Relaxed structures: Ba2LaRuO6

A uniaxial stress strained Ba2LaRuO6 along [100]. Positive strain is tensile. The atoms and the rest of the lattice relaxed, so that the only stress is the imposed one.

Ba2LaRuO6 (P-1), spin-polarized, relaxed in LAK (VASP):
{"group": "P-1", "cell": {"a": 6.086, "b": 6.09, "c": 6.117, "alpha": 60.37, "beta": 60.63, "gamma": 60.2}, "sites": [["Ba", "2i", 0.2511, 0.7508, 0.2449], ["La", "1f", 0.5, 0, 0.5], ["O", "2i", 0.1723, 0.2755, 0.2809], ["O", "2i", 0.2489, 0.2364, 0.8087], ["O", "2i", 0.2597, 0.6953, 0.7983], ["Ru", "1c", 0, 0.5, 0]]}

Ba2LaRuO6 (P-1), -1% uniaxial strain along [100], spin-polarized, relaxed in PBEsol (VASP):
{"group": "P-1", "cell": {"a": 5.902, "b": 5.961, "c": 5.997, "alpha": 61.06, "beta": 61.22, "gamma": 60.84}, "sites": [["Ba", "2i", 0.2514, 0.7491, 0.2411], ["La", "1f", 0.5, 0, 0.5], ["O", "2i", 0.1684, 0.2763, 0.2844], ["O", "2i", 0.2417, 0.2282, 0.8167], ["O", "2i", 0.2718, 0.6844, 0.7975], ["Ru", "1c", 0, 0.5, 0]]}

Ba2LaRuO6 (P-1), +1% uniaxial strain along [100], spin-polarized, relaxed in PBEsol (VASP):
{"group": "P-1", "cell": {"a": 5.952, "b": 5.967, "c": 5.988, "alpha": 60.78, "beta": 61.0, "gamma": 60.69}, "sites": [["Ba", "2i", 0.2504, 0.7491, 0.2436], ["La", "1f", 0.5, 0, 0.5], ["O", "2i", 0.1693, 0.276, 0.2841], ["O", "2i", 0.2403, 0.2285, 0.8164], ["O", "2i", 0.2704, 0.685, 0.7947], ["Ru", "1c", 0, 0.5, 0]]}

Ba2LaRuO6 (P-1), +2% uniaxial strain along [100], spin-polarized, relaxed in PBEsol (VASP):
{"group": "P-1", "cell": {"a": 5.945, "b": 5.964, "c": 5.985, "alpha": 61.18, "beta": 60.74, "gamma": 60.91}, "sites": [["Ba", "2i", 0.2511, 0.7459, 0.245], ["La", "1f", 0.5, 0, 0.5], ["O", "2i", 0.1755, 0.7787, 0.7916], ["O", "2i", 0.2363, 0.3267, 0.7193], ["O", "2i", 0.27, 0.2765, 0.1857], ["Ru", "1c", 0, 0.5, 0]]}

Ba2LaRuO6 (P-1), +2% uniaxial strain along [100], spin-polarized, relaxed in LAK (VASP):
{"group": "P-1", "cell": {"a": 6.064, "b": 6.086, "c": 6.122, "alpha": 61.15, "beta": 60.48, "gamma": 60.4}, "sites": [["Ba", "2i", 0.2522, 0.7488, 0.2445], ["La", "1f", 0.5, 0, 0.5], ["O", "2i", 0.1921, 0.7624, 0.8008], ["O", "2i", 0.2295, 0.3284, 0.7182], ["O", "2i", 0.2635, 0.2559, 0.1914], ["Ru", "1c", 0, 0.5, 0]]}

Ba2LaRuO6 (P-1), +2% uniaxial strain along [100], other dimensions held, spin-polarized, relaxed in PBEsol (VASP):
{"group": "P-1", "cell": {"a": 5.997, "b": 6.016, "c": 6.039, "alpha": 60.71, "beta": 60.25, "gamma": 60.82}, "sites": [["Ba", "2i", 0.2477, 0.7558, 0.7535], ["La", "1g", 0, 0.5, 0.5], ["O", "2i", 0.2383, 0.2118, 0.8065], ["O", "2i", 0.2522, 0.1806, 0.2731], ["O", "2i", 0.328, 0.7186, 0.211], ["Ru", "1d", 0.5, 0, 0]]}
